Relaxed structures: BAs

Biaxial strain was applied to BAs in the (0001) plane. Positive strain is tensile. The atoms and the rest of the lattice relaxed, so that the only stress is the imposed one.

BAs (P63/mmc), -3% biaxial strain in the (0001) plane, relaxed in rev-vdW-DF2 (VASP):
{"group": "P6_3/mmc", "cell": {"a": 3.287, "c": 7.317}, "sites": [["As", "2d", "1/3", "2/3", 0.75], ["B", "2b", 0, 0, 0.25]]}

BAs (P63/mmc), -3% biaxial strain in the (0001) plane, relaxed in LDA (GPAW):
{"group": "P6_3/mmc", "cell": {"a": 3.245, "c": 7.212}, "sites": [["As", "2d", "1/3", "2/3", 0.75], ["B", "2b", 0, 0, 0.25]]}

BAs (P63/mmc), -3% biaxial strain in the (0001) plane, relaxed in r2SCAN+rVV10 (VASP):
{"group": "P6_3/mmc", "cell": {"a": 3.267, "c": 7.479}, "sites": [["As", "2d", "1/3", "2/3", 0.75], ["B", "2b", 0, 0, 0.25]]}

BAs (P63/mmc), -1.5% biaxial strain in the (0001) plane, relaxed in rev-vdW-DF2 (VASP):
{"group": "P6_3/mmc", "cell": {"a": 3.338, "c": 7.322}, "sites": [["As", "2d", "1/3", "2/3", 0.75], ["B", "2b", 0, 0, 0.25]]}

BAs (P63/mmc), -1.5% biaxial strain in the (0001) plane, relaxed in LDA (GPAW):
{"group": "P6_3/mmc", "cell": {"a": 3.295, "c": 7.211}, "sites": [["As", "2d", "1/3", "2/3", 0.75], ["B", "2b", 0, 0, 0.25]]}

BAs (P63/mmc), -1.5% biaxial strain in the (0001) plane, relaxed in r2SCAN+rVV10 (VASP):
{"group": "P6_3/mmc", "cell": {"a": 3.317, "c": 7.505}, "sites": [["As", "2d", "1/3", "2/3", 0.75], ["B", "2b", 0, 0, 0.25]]}

BAs (P63/mmc), +1.5% biaxial strain in the (0001) plane, relaxed in rev-vdW-DF2 (VASP):
{"group": "P6_3/mmc", "cell": {"a": 3.44, "c": 7.322}, "sites": [["As", "2d", "1/3", "2/3", 0.75], ["B", "2b", 0, 0, 0.25]]}

BAs (P63/mmc), +1.5% biaxial strain in the (0001) plane, relaxed in LDA (GPAW):
{"group": "P6_3/mmc", "cell": {"a": 3.396, "c": 7.203}, "sites": [["As", "2d", "1/3", "2/3", 0.75], ["B", "2b", 0, 0, 0.25]]}

BAs (P63/mmc), +1.5% biaxial strain in the (0001) plane, relaxed in r2SCAN+rVV10 (VASP):
{"group": "P6_3/mmc", "cell": {"a": 3.418, "c": 7.516}, "sites": [["As", "2d", "1/3", "2/3", 0.75], ["B", "2b", 0, 0, 0.25]]}

BAs (P63/mmc), +3% biaxial strain in the (0001) plane, relaxed in rev-vdW-DF2 (VASP):
{"group": "P6_3/mmc", "cell": {"a": 3.491, "c": 7.319}, "sites": [["As", "2d", "1/3", "2/3", 0.75], ["B", "2b", 0, 0, 0.25]]}

BAs (P63/mmc), +3% biaxial strain in the (0001) plane, relaxed in LDA (GPAW):
{"group": "P6_3/mmc", "cell": {"a": 3.446, "c": 7.199}, "sites": [["As", "2d", "1/3", "2/3", 0.75], ["B", "2b", 0, 0, 0.25]]}

BAs (P63/mmc), +3% biaxial strain in the (0001) plane, relaxed in r2SCAN+rVV10 (VASP):
{"group": "P6_3/mmc", "cell": {"a": 3.469, "c": 7.516}, "sites": [["As", "2d", "1/3", "2/3", 0.75], ["B", "2b", 0, 0, 0.25]]}

BAs (P63/mmc), +3% biaxial strain in the (0001) plane, other dimensions held, relaxed in rev-vdW-DF2 (VASP):
{"group": "P6_3/mmc", "cell": {"a": 3.491, "c": 7.324}, "sites": [["As", "2d", "1/3", "2/3", 0.75], ["B", "2b", 0, 0, 0.25]]}

BAs (P63/mmc), +3% biaxial strain in the (0001) plane, other dimensions held, relaxed in LDA (GPAW):
{"group": "P6_3/mmc", "cell": {"a": 3.446, "c": 7.207}, "sites": [["As", "2d", "1/3", "2/3", 0.75], ["B", "2b", 0, 0, 0.25]]}

BAs (P63/mmc), +3% biaxial strain in the (0001) plane, other dimensions held, relaxed in r2SCAN+rVV10 (VASP):
{"group": "P6_3/mmc", "cell": {"a": 3.469, "c": 7.514}, "sites": [["As", "2d", "1/3", "2/3", 0.75], ["B", "2b", 0, 0, 0.25]]}
